Relaxed structures: LaCu2BiO2Te2

In LaCu2BiO2Te2, one Bi atom in 4 was replaced by Mg or Sn. All runs used one cell of 32 atoms, in which the atoms and the lattice relaxed.

LaCu2BiO2Te2 (P4mm), relaxed in r2SCAN+rVV10:
{"group": "P4mm", "cell": {"a": 4.097, "c": 9.39}, "sites": [["Bi", "1b", 0.5, 0.5, 0.2517], ["Cu", "2c", 0, 0.5, 0.6295], ["La", "1a", 0, 0, 0.9976], ["O", "2c", 0, 0.5, 0.13], ["Te", "1a", 0, 0, 0.4533], ["Te", "1b", 0.5, 0.5, 0.8056]]}

Mg substituting for Bi in LaCu2BiO2Te2 (P4mm), 1 in 4, relaxed in r2SCAN:
{"group": "I4mm", "cell": {"a": 8.178, "c": 19.2}, "sites": [["Bi", "2a", 0, 0, 0.1234], ["Bi", "4b", 0, 0.5, 0.1265], ["Cu", "8d", 0, 0.2473, 0.935], ["Cu", "8d", 0, 0.2505, 0.4345], ["La", "8c", 0.2491, 0.2491, 0.7483], ["Mg", "2a", 0, 0, 0.6567], ["O", "8d", 0, 0.2478, 0.6852], ["O", "8d", 0, 0.2494, 0.1833], ["Te", "2a", 0, 0, 0.3475], ["Te", "2a", 0, 0, 0.8454], ["Te", "4b", 0, 0.5, 0.3474], ["Te", "8c", 0.2495, 0.2495, 0.5199]]}

Mg substituting for Bi in LaCu2BiO2Te2 (P4mm), 1 in 4, relaxed in PBEsol:
{"group": "I4mm", "cell": {"a": 8.108, "c": 18.837}, "sites": [["Bi", "2a", 0, 0, 0.1213], ["Bi", "4b", 0, 0.5, 0.1247], ["Cu", "8d", 0, 0.2478, 0.9347], ["Cu", "8d", 0, 0.251, 0.4339], ["La", "8c", 0.2492, 0.2492, 0.7492], ["Mg", "2a", 0, 0, 0.655], ["O", "8d", 0, 0.2477, 0.6855], ["O", "8d", 0, 0.2495, 0.1839], ["Te", "2a", 0, 0, 0.3472], ["Te", "2a", 0, 0, 0.8453], ["Te", "4b", 0, 0.5, 0.3469], ["Te", "8c", 0.249, 0.249, 0.5213]]}

Mg substituting for Bi in LaCu2BiO2Te2 (P4mm), 1 in 4, relaxed in r2SCAN+rVV10:
{"group": "I4mm", "cell": {"a": 8.146, "c": 18.988}, "sites": [["Bi", "2a", 0, 0, 0.1225], ["Bi", "4b", 0, 0.5, 0.1255], ["Cu", "8d", 0, 0.2485, 0.9353], ["Cu", "8d", 0, 0.2518, 0.4345], ["La", "8c", 0.2489, 0.2489, 0.7488], ["Mg", "2a", 0, 0, 0.6549], ["O", "8d", 0, 0.2478, 0.6846], ["O", "8d", 0, 0.2495, 0.1832], ["Te", "2a", 0, 0, 0.3478], ["Te", "2a", 0, 0, 0.8456], ["Te", "4b", 0, 0.5, 0.3469], ["Te", "8c", 0.2491, 0.2491, 0.521]]}

Sn substituting for Bi in LaCu2BiO2Te2 (P4mm), 1 in 4, relaxed in r2SCAN:
{"group": "I4mm", "cell": {"a": 8.216, "c": 19.258}, "sites": [["Bi", "2a", 0, 0, 0.1262], ["Bi", "4b", 0, 0.5, 0.1282], ["Cu", "8d", 0, 0.2433, 0.934], ["Cu", "8d", 0, 0.248, 0.4358], ["La", "8c", 0.2496, 0.2496, 0.7498], ["O", "8d", 0, 0.2475, 0.1848], ["O", "8d", 0, 0.2562, 0.6874], ["Sn", "2a", 0, 0, 0.6288], ["Te", "2a", 0, 0, 0.348], ["Te", "2a", 0, 0, 0.8442], ["Te", "4b", 0, 0.5, 0.3494], ["Te", "8c", 0.2482, 0.2482, 0.0191]]}

Sn substituting for Bi in LaCu2BiO2Te2 (P4mm), 1 in 4, relaxed in PBEsol:
{"group": "I4mm", "cell": {"a": 8.142, "c": 18.884}, "sites": [["Bi", "2a", 0, 0, 0.1243], ["Bi", "4b", 0, 0.5, 0.1262], ["Cu", "8d", 0, 0.244, 0.9337], ["Cu", "8d", 0, 0.2484, 0.4353], ["La", "8c", 0.2494, 0.2494, 0.7504], ["O", "8d", 0, 0.2477, 0.1853], ["O", "8d", 0, 0.2552, 0.6876], ["Sn", "2a", 0, 0, 0.6268], ["Te", "2a", 0, 0, 0.3477], ["Te", "2a", 0, 0, 0.844], ["Te", "4b", 0, 0.5, 0.3491], ["Te", "8c", 0.2485, 0.2485, 0.0208]]}

Sn substituting for Bi in LaCu2BiO2Te2 (P4mm), 1 in 4, relaxed in r2SCAN+rVV10:
{"group": "I4mm", "cell": {"a": 8.184, "c": 19.036}, "sites": [["Bi", "2a", 0, 0, 0.1251], ["Bi", "4b", 0, 0.5, 0.1272], ["Cu", "8d", 0, 0.2431, 0.934], ["Cu", "8d", 0, 0.2484, 0.436], ["La", "8c", 0.2495, 0.2495, 0.7502], ["O", "8d", 0, 0.2476, 0.1847], ["O", "8d", 0, 0.2556, 0.6869], ["Sn", "2a", 0, 0, 0.6279], ["Te", "2a", 0, 0, 0.3483], ["Te", "2a", 0, 0, 0.8437], ["Te", "4b", 0, 0.5, 0.3492], ["Te", "8c", 0.2481, 0.2481, 0.0202]]}
